Relaxed structures: Cs2CuAsBr6

Hydrostatic pressure was applied to Cs2CuAsBr6. The atoms and the lattice relaxed at each pressure.

Cs2CuAsBr6 (P4/mmm), at 1.5 GPa, relaxed in PBEsol (VASP):
{"group": "P4/mmm", "cell": {"a": 5.198, "c": 10.495}, "sites": [["As", "1b", 0, 0, 0.5], ["Br", "2e", 0, 0.5, 0.5], ["Br", "2f", 0, 0.5, 0], ["Br", "2g", 0, 0, 0.2497], ["Cs", "2h", 0.5, 0.5, 0.2352], ["Cu", "1a", 0, 0, 0]]}

Cs2CuAsBr6 (P4/mmm), at 3 GPa, relaxed in PBEsol (VASP):
{"group": "P4/mmm", "cell": {"a": 5.147, "c": 10.329}, "sites": [["As", "1b", 0, 0, 0.5], ["Br", "2e", 0, 0.5, 0.5], ["Br", "2f", 0, 0.5, 0], ["Br", "2g", 0, 0, 0.248], ["Cs", "2h", 0.5, 0.5, 0.2365], ["Cu", "1a", 0, 0, 0]]}

Cs2CuAsBr6 (P4/mmm), at 6 GPa, relaxed in PBEsol (VASP):
{"group": "P4/mmm", "cell": {"a": 5.059, "c": 10.105}, "sites": [["As", "1b", 0, 0, 0.5], ["Br", "2e", 0, 0.5, 0.5], ["Br", "2f", 0, 0.5, 0], ["Br", "2g", 0, 0, 0.2465], ["Cs", "2h", 0.5, 0.5, 0.2383], ["Cu", "1a", 0, 0, 0]]}
